Relaxed structures: SrCaSn2O6

In SrCaSn2O6, every Sr atom was replaced by Ba or Pb. Each began in the structure of SrCaSn2O6, and the atoms and the lattice relaxed within its symmetry.

SrCaSn2O6 (P4/mmm), unstable to distortion according to a learned potential, relaxed in PBEsol (GPAW):
{"group": "P4/mmm", "cell": {"a": 4.035, "c": 8.068}, "sites": [["Ca", "1a", 0, 0, 0], ["O", "1c", 0.5, 0.5, 0], ["O", "1d", 0.5, 0.5, 0.5], ["O", "4i", 0, 0.5, 0.2458], ["Sn", "2h", 0.5, 0.5, 0.2482], ["Sr", "1b", 0, 0, 0.5]]}

BaCaSn2O6 (P4/mmm), unstable to distortion according to a learned potential, relaxed in PBEsol (GPAW):
{"group": "P4/mmm", "cell": {"a": 4.07, "c": 8.129}, "sites": [["Ba", "1b", 0, 0, 0.5], ["Ca", "1a", 0, 0, 0], ["O", "1c", 0.5, 0.5, 0], ["O", "1d", 0.5, 0.5, 0.5], ["O", "4i", 0, 0.5, 0.2389], ["Sn", "2h", 0.5, 0.5, 0.2454]]}

PbCaSn2O6 (P4/mmm), unstable to distortion according to a learned potential, relaxed in PBEsol (GPAW):
{"group": "P4/mmm", "cell": {"a": 4.04, "c": 8.082}, "sites": [["Ca", "1a", 0, 0, 0], ["O", "1c", 0.5, 0.5, 0], ["O", "1d", 0.5, 0.5, 0.5], ["O", "4i", 0, 0.5, 0.2412], ["Pb", "1b", 0, 0, 0.5], ["Sn", "2h", 0.5, 0.5, 0.2478]]}

BaCaSn2O6 (P4/mmm), held on the lattice of SrCaSn2O6, relaxed in PBEsol (GPAW):
{"group": "P4/mmm", "cell": {"a": 4.035, "c": 8.068}, "sites": [["Ba", "1b", 0, 0, 0.5], ["Ca", "1a", 0, 0, 0], ["O", "1c", 0.5, 0.5, 0], ["O", "1d", 0.5, 0.5, 0.5], ["O", "4i", 0, 0.5, 0.2387], ["Sn", "2h", 0.5, 0.5, 0.2456]]}
